Relaxed structures: PtNi3Al4

In PtNi3Al4, every Pt atom was replaced by Cu or Ag. Each began in the structure of PtNi3Al4, and the atoms and the lattice relaxed within its symmetry.

PtNi3Al4 (Cmmm), relaxed in r2SCAN (our DFT code):
{"group": "Cmmm", "cell": {"a": 5.875, "b": 11.625, "c": 2.909}, "sites": [["Al", "8q", 0.2355, 0.3698, 0.5], ["Ni", "2b", 0, 0.5, 0], ["Ni", "4i", 0, 0.2441, 0], ["Pt", "2a", 0, 0, 0]]}

PtNi3Al4 (Cmmm), relaxed in LDA (VASP):
{"group": "Cmmm", "cell": {"a": 5.83, "b": 11.543, "c": 2.878}, "sites": [["Al", "8q", 0.2345, 0.3695, 0.5], ["Ni", "2b", 0, 0.5, 0], ["Ni", "4i", 0, 0.2433, 0], ["Pt", "2a", 0, 0, 0]]}

PtNi3Al4 (Cmmm), relaxed in r2SCAN-L (VASP):
{"group": "Cmmm", "cell": {"a": 5.889, "b": 11.658, "c": 2.913}, "sites": [["Al", "8q", 0.2346, 0.3695, 0.5], ["Ni", "2b", 0, 0.5, 0], ["Ni", "4i", 0, 0.2439, 0], ["Pt", "2a", 0, 0, 0]]}

PtNi3Al4 (Cmmm), relaxed in LAK (VASP):
{"group": "Cmmm", "cell": {"a": 5.901, "b": 11.665, "c": 2.955}, "sites": [["Al", "8q", 0.2375, 0.3705, 0.5], ["Ni", "2b", 0, 0.5, 0], ["Ni", "4i", 0, 0.2453, 0], ["Pt", "2a", 0, 0, 0]]}

PtNi3Al4 (Cmmm), relaxed in HSE06 (our DFT code):
{"group": "Cmmm", "cell": {"a": 5.833, "b": 11.647, "c": 2.927}, "sites": [["Al", "8q", 0.2355, 0.3698, 0.5], ["Ni", "2b", 0, 0.5, 0], ["Ni", "4i", 0, 0.2432, 0], ["Pt", "2a", 0, 0, 0]]}

CuNi3Al4 (Cmmm), relaxed in LDA (VASP):
{"group": "Cmmm", "cell": {"a": 5.686, "b": 11.437, "c": 2.871}, "sites": [["Al", "8q", 0.243, 0.3724, 0.5], ["Cu", "2a", 0, 0, 0], ["Ni", "2b", 0, 0.5, 0], ["Ni", "4i", 0, 0.2468, 0]]}

CuNi3Al4 (Cmmm), relaxed in r2SCAN-L (VASP):
{"group": "Cmmm", "cell": {"a": 5.752, "b": 11.553, "c": 2.904}, "sites": [["Al", "8q", 0.2426, 0.3723, 0.5], ["Cu", "2a", 0, 0, 0], ["Ni", "2b", 0, 0.5, 0], ["Ni", "4i", 0, 0.2466, 0]]}

AgNi3Al4 (Cmmm), relaxed in r2SCAN (our DFT code):
{"group": "Cmmm", "cell": {"a": 6.083, "b": 11.862, "c": 2.834}, "sites": [["Ag", "2a", 0, 0, 0], ["Al", "8q", 0.2234, 0.366, 0.5], ["Ni", "2b", 0, 0.5, 0], ["Ni", "4i", 0, 0.2365, 0]]}

AgNi3Al4 (Cmmm), relaxed in LDA (VASP):
{"group": "Cmmm", "cell": {"a": 6.008, "b": 11.734, "c": 2.812}, "sites": [["Ag", "2a", 0, 0, 0], ["Al", "8q", 0.2246, 0.3665, 0.5], ["Ni", "2b", 0, 0.5, 0], ["Ni", "4i", 0, 0.237, 0]]}

AgNi3Al4 (Cmmm), relaxed in r2SCAN-L (VASP):
{"group": "Cmmm", "cell": {"a": 6.126, "b": 11.929, "c": 2.82}, "sites": [["Ag", "2a", 0, 0, 0], ["Al", "8q", 0.2206, 0.3652, 0.5], ["Ni", "2b", 0, 0.5, 0], ["Ni", "4i", 0, 0.2339, 0]]}

AgNi3Al4 (Cmmm), relaxed in LAK (VASP):
{"group": "Cmmm", "cell": {"a": 6.206, "b": 12.059, "c": 2.838}, "sites": [["Ag", "2a", 0, 0, 0], ["Al", "8q", 0.2188, 0.3645, 0.5], ["Ni", "2b", 0, 0.5, 0], ["Ni", "4i", 0, 0.2333, 0]]}

AgNi3Al4 (Cmmm), relaxed in HSE06 (our DFT code):
{"group": "Cmmm", "cell": {"a": 6.006, "b": 11.891, "c": 2.875}, "sites": [["Ag", "2a", 0, 0, 0], ["Al", "8q", 0.2246, 0.3657, 0.5], ["Ni", "2b", 0, 0.5, 0], ["Ni", "4i", 0, 0.2375, 0]]}
